Orthorhombic TiWCo5IrAl4 from first principles

This crystal was built from TiRu3Al2 (Cmmm; itself made from RuAl by substitution) by making a 1 + 1 superlattice of Ti and W (010) planes ({110} on the underlying cubic axes), then replacing 83.3% of the Ru by Co in an ordered pattern, then replacing Ru by Ir.

We optimised the atoms and lattice with plane-wave PBEsol in VASP, keeping the symmetry. We then ran r2SCAN (VASP) on the result. For comparison we relaxed it with the machine-learned potential MACE-MPA-0.

Computing times, on virtual CPUs of a shared Intel Xeon server
Method | k-points | One run
PBEsol (VASP) | 11×8×3 | not given
r2SCAN (VASP) | 11×8×3 | not given
MACE-MPA-0 | n/a | under 1 s on 1 CPU
PBEsol+DMFT (w2dynamics) | 12×8×4 | 16 min on 16 CPUs
One run is the wall time to compute the 12-atom cell from scratch, at fixed geometry with those k-points, plus any analysis of its bands, orbitals and charges, which differs between methods. DMFT's k-points and times are for primitive cells, which can have fewer atoms, and one run covers its bands and all the iterations of its loop.

A machine-learned potential finds that this structure, once disturbed, distorts and gains at least 18 meV per atom. The density of states is a broadened average over interpolated bands, and can be 20% or more from the value at the Fermi level itself. The spins were started parallel, and another order may lie lower.

Property | PBEsol | MACE-MPA-0 | r2SCAN
Formation energy (eV/atom) | −0.437 | −0.423 | n/a
Spin moment per atom (μB) | 0.25 | n/a | 0.31
Volume per atom (Å³) | 12.46 | 12.73 | n/a
Density of states within 0.4 eV of E_F (states/eV per atom) | 0.64 | n/a | 0.33

It has no band gap in PBEsol, and the states at the Fermi level are mainly Co d. Dynamical mean-field theory (PBEsol+DMFT in w2dynamics; U = 7.3 eV and J = 0.88 eV on Co d; U = 3.7 eV and J = 0.57 eV on Ti d) describes the paramagnet at 600 K. Such results depend on U and J. The paramagnet is a Fermi liquid. It has a mass enhancement of 1.5 and no large unscreened d moment.

At 0 K, MACE-MPA-0 finds it unstable against strain.

The crystal is orthorhombic (Pmmm). Its primitive cell in extended XYZ format, in Å:
12
Lattice="2.875 0 0 0 4.2304 0 0 0 12.2958" pbc="T T T"
Al 0 0 2.204
Al 0 2.115 8.152
Al 0 2.115 4.144
Al 0 0 10.092
W 0 2.115 0
Ti 0 0 6.148
Co 1.437 0 4.181
Co 1.437 2.115 10.213
Co 1.437 2.115 6.148
Co 1.437 2.115 2.083
Co 1.437 0 8.114
Ir 1.437 0 0